Relaxed structures: WMoS2Se2

In WMoS2Se2, every W atom was replaced by V, Nb or Ta. Each began in the structure of WMoS2Se2, and the atoms and the lattice relaxed within its symmetry.

WMoS2Se2 (P-6m2), relaxed in PBE+D3(BJ) (VASP):
{"group": "P-6m2", "cell": {"a": 3.214, "c": 12.417}, "sites": [["Mo", "1a", 0, 0, 0], ["S", "2h", "1/3", "2/3", 0.1243], ["Se", "2g", 0, 0, 0.3621], ["W", "1d", "1/3", "2/3", 0.5]]}

VMoS2Se2 (P-6m2), spin-polarized, relaxed in PBE+D3(BJ) (VASP):
{"group": "P-6m2", "cell": {"a": 3.207, "c": 12.258}, "sites": [["Mo", "1a", 0, 0, 0], ["S", "2h", "1/3", "2/3", 0.1261], ["Se", "2g", 0, 0, 0.3678], ["V", "1d", "1/3", "2/3", 0.5]]}

NbMoS2Se2 (P-6m2), relaxed in PBE+D3(BJ) (VASP):
{"group": "P-6m2", "cell": {"a": 3.277, "c": 12.351}, "sites": [["Mo", "1a", 0, 0, 0], ["Nb", "1d", "1/3", "2/3", 0.5], ["S", "2h", "1/3", "2/3", 0.1234], ["Se", "2g", 0, 0, 0.3593]]}

TaMoS2Se2 (P-6m2), relaxed in PBE+D3(BJ) (VASP):
{"group": "P-6m2", "cell": {"a": 3.286, "c": 12.364}, "sites": [["Mo", "1a", 0, 0, 0], ["S", "2h", "1/3", "2/3", 0.1231], ["Se", "2g", 0, 0, 0.3599], ["Ta", "1d", "1/3", "2/3", 0.5]]}

VMoS2Se2 (P-6m2), held on the lattice of WMoS2Se2, spin-polarized, relaxed in PBE+D3(BJ) (VASP):
{"group": "P-6m2", "cell": {"a": 3.214, "c": 12.419}, "sites": [["Mo", "1a", 0, 0, 0], ["S", "2h", "1/3", "2/3", 0.1244], ["Se", "2g", 0, 0, 0.3694], ["V", "1d", "1/3", "2/3", 0.5]]}
